Relaxed structures: KBiRu2O6

In KBiRu2O6, every K atom was replaced by Na or Rb. Each began in the structure of KBiRu2O6, and the atoms and the lattice relaxed within its symmetry.

KBiRu2O6 (P4/mmm), unstable to distortion according to a learned potential, relaxed in PBE (Quantum ESPRESSO):
{"group": "P4/mmm", "cell": {"a": 4.031, "c": 7.599}, "sites": [["Bi", "1c", 0.5, 0.5, 0], ["K", "1d", 0.5, 0.5, 0.5], ["O", "1a", 0, 0, 0], ["O", "1b", 0, 0, 0.5], ["O", "4i", 0, 0.5, 0.2153], ["Ru", "2g", 0, 0, 0.2542]]}

KBiRu2O6 (P4/mmm), unstable to distortion according to a learned potential, relaxed in vdW-DF2 (SIESTA):
{"group": "P4/mmm", "cell": {"a": 4.147, "c": 7.777}, "sites": [["Bi", "1c", 0.5, 0.5, 0], ["K", "1d", 0.5, 0.5, 0.5], ["O", "1a", 0, 0, 0], ["O", "1b", 0, 0, 0.5], ["O", "4i", 0, 0.5, 0.2154], ["Ru", "2g", 0, 0, 0.2547]]}

NaBiRu2O6 (P4/mmm), unstable to distortion according to a learned potential, relaxed in PBE (Quantum ESPRESSO):
{"group": "P4/mmm", "cell": {"a": 3.999, "c": 7.588}, "sites": [["Bi", "1c", 0.5, 0.5, 0], ["Na", "1d", 0.5, 0.5, 0.5], ["O", "1a", 0, 0, 0], ["O", "1b", 0, 0, 0.5], ["O", "4i", 0, 0.5, 0.2194], ["Ru", "2g", 0, 0, 0.2561]]}

NaBiRu2O6 (P4/mmm), unstable to distortion according to a learned potential, relaxed in vdW-DF2 (SIESTA):
{"group": "P4/mmm", "cell": {"a": 4.111, "c": 7.76}, "sites": [["Bi", "1c", 0.5, 0.5, 0], ["Na", "1d", 0.5, 0.5, 0.5], ["O", "1a", 0, 0, 0], ["O", "1b", 0, 0, 0.5], ["O", "4i", 0, 0.5, 0.2197], ["Ru", "2g", 0, 0, 0.2567]]}

RbBiRu2O6 (P4/mmm), unstable to distortion according to a learned potential, relaxed in vdW-DF2 (SIESTA):
{"group": "P4/mmm", "cell": {"a": 4.18, "c": 7.79}, "sites": [["Bi", "1c", 0.5, 0.5, 0], ["O", "1a", 0, 0, 0], ["O", "1b", 0, 0, 0.5], ["O", "4i", 0, 0.5, 0.2118], ["Rb", "1d", 0.5, 0.5, 0.5], ["Ru", "2g", 0, 0, 0.2529]]}

RbBiRu2O6 (P4/mmm), held on the lattice of KBiRu2O6, relaxed in r2SCAN (VASP):
{"group": "P4/mmm", "cell": {"a": 4.004, "c": 7.532}, "sites": [["Bi", "1c", 0.5, 0.5, 0], ["O", "1a", 0, 0, 0], ["O", "1b", 0, 0, 0.5], ["O", "4i", 0, 0.5, 0.213], ["Rb", "1d", 0.5, 0.5, 0.5], ["Ru", "2g", 0, 0, 0.2531]]}

RbBiRu2O6 (P4/mmm), held on the lattice of KBiRu2O6, relaxed in PBE (Quantum ESPRESSO):
{"group": "P4/mmm", "cell": {"a": 4.031, "c": 7.599}, "sites": [["Bi", "1c", 0.5, 0.5, 0], ["O", "1a", 0, 0, 0], ["O", "1b", 0, 0, 0.5], ["O", "4i", 0, 0.5, 0.2126], ["Rb", "1d", 0.5, 0.5, 0.5], ["Ru", "2g", 0, 0, 0.2532]]}

RbBiRu2O6 (P4/mmm), held on the lattice of KBiRu2O6, relaxed in vdW-DF2 (SIESTA):
{"group": "P4/mmm", "cell": {"a": 4.147, "c": 7.777}, "sites": [["Bi", "1c", 0.5, 0.5, 0], ["O", "1a", 0, 0, 0], ["O", "1b", 0, 0, 0.5], ["O", "4i", 0, 0.5, 0.2126], ["Rb", "1d", 0.5, 0.5, 0.5], ["Ru", "2g", 0, 0, 0.2534]]}
